Relaxed structures: TaMoSSe3

In TaMoSSe3, one Se atom in 12 (site 2 of 3) was replaced by P or As. All runs used one cell of 24 atoms, in which the atoms and the lattice relaxed.

P substituting for Se (site 2 of 3) in TaMoSSe3 (P3m1), 1 in 12, relaxed in PBE+D3(BJ) (VASP):
{"group": "P3m1", "cell": {"a": 6.638, "c": 12.331}, "sites": [["Mo", "1c", "2/3", "1/3", 0.245], ["Mo", "3d", 0.1651, 0.3301, 0.2442], ["P", "1a", 0, 0, 0.3689], ["S", "1a", 0, 0, 0.1225], ["S", "3d", 0.5013, 0.0025, 0.1248], ["Se", "1c", "2/3", "1/3", 0.6127], ["Se", "1c", "2/3", "1/3", 0.89], ["Se", "3d", 0.0009, 0.5004, 0.3798], ["Se", "3d", 0.1652, 0.3305, 0.6115], ["Se", "3d", 0.1669, 0.3338, 0.8915], ["Ta", "1a", 0, 0, 0.7527], ["Ta", "3d", 0.0022, 0.5011, 0.751]]}

As substituting for Se (site 2 of 3) in TaMoSSe3 (P3m1), 1 in 12, relaxed in PBE+D3(BJ) (VASP):
{"group": "P3m1", "cell": {"a": 6.649, "c": 12.348}, "sites": [["As", "1a", 0, 0, 0.3803], ["Mo", "1c", "2/3", "1/3", 0.2434], ["Mo", "3d", 0.1668, 0.3336, 0.2423], ["S", "1a", 0, 0, 0.1243], ["S", "3d", 0.5012, 0.0023, 0.1236], ["Se", "1c", "2/3", "1/3", 0.613], ["Se", "1c", "2/3", "1/3", 0.8901], ["Se", "3d", 0.001, 0.5005, 0.3781], ["Se", "3d", 0.1654, 0.3307, 0.6122], ["Se", "3d", 0.1669, 0.3338, 0.8913], ["Ta", "1a", 0, 0, 0.7527], ["Ta", "3d", 0.0015, 0.5007, 0.7512]]}
